MnFe11Pt4Pd2Ni2 (I4mm)

This crystal was modelled from Fe6Pt2PdNi (P4mm; itself made from Fe3Ni2 by substitution) by replacing 8.33% of the Fe by Mn in an ordered pattern.

The DFT code relaxed the cell in PBEsol, with the DFT code's soft PAW datasets, plane waves to 420 eV, Gaussian smearing of 0.1 eV. A copy was also relaxed with the machine-learned potential PET-OMat-S.

Computing times, on virtual CPUs of a shared Intel Xeon server
Method | k-points | One run
PBEsol | 8×8×8 | 4.4 min on 6 CPUs
r2SCAN | 8×8×8 | 2.5 min on 8 CPUs
PET-OMat-S | n/a | under 1 s on 1 CPU
One run is the wall time to compute the 20-atom cell from scratch, at fixed geometry with those k-points, plus any analysis of its bands, orbitals and charges, which differs between methods.

The formation energy's elemental references include antiferromagnetic fcc Mn. The spins were started parallel, and another order may lie lower.

The crystal is tetragonal (I4mm). Its primitive cell in extended XYZ format, in Å:
20
Lattice="-2.6707 2.6707 0 -2.6707 -2.6707 0 2.6707 0 17.3854" pbc="T T T"
Mn 0 0 15.921
Fe -2.671 0 15.957
Fe 0 0 1.548
Fe -2.671 0 1.528
Fe 0 0 5.264
Fe -2.671 0 5.261
Fe 0 0 8.506
Fe -2.671 0 8.504
Fe 0 0 12.216
Fe -2.671 0 12.216
Fe -1.335 -1.335 0.044
Fe -1.335 1.335 0.044
Ni -1.335 -1.335 6.885
Ni -1.335 1.335 6.885
Pd -1.335 -1.335 10.363
Pd -1.335 1.335 10.363
Pt -1.335 -1.335 3.383
Pt -1.335 1.335 3.383
Pt -1.335 -1.335 14.099
Pt -1.335 1.335 14.099

Formation energy (eV/atom): PBEsol gives −0.037, PET-OMat-S gives −0.073
Spin moment per atom (μB): PBEsol gives 1.69
Volume per atom (Å³): PBEsol gives 12.40, PET-OMat-S gives 13.04
Bulk modulus (GPa): PET-OMat-S gives 154

It has no band gap in PBEsol, and the states at the Fermi level are mainly Fe d.

At 0 K, PET-OMat-S finds no imaginary vibration in a supercell of 80 atoms. Its PBEsol energy of mixing from Fe6Pt2PdNi and Mn6Pt2PdNi in the P4mm structure is +8 meV/atom.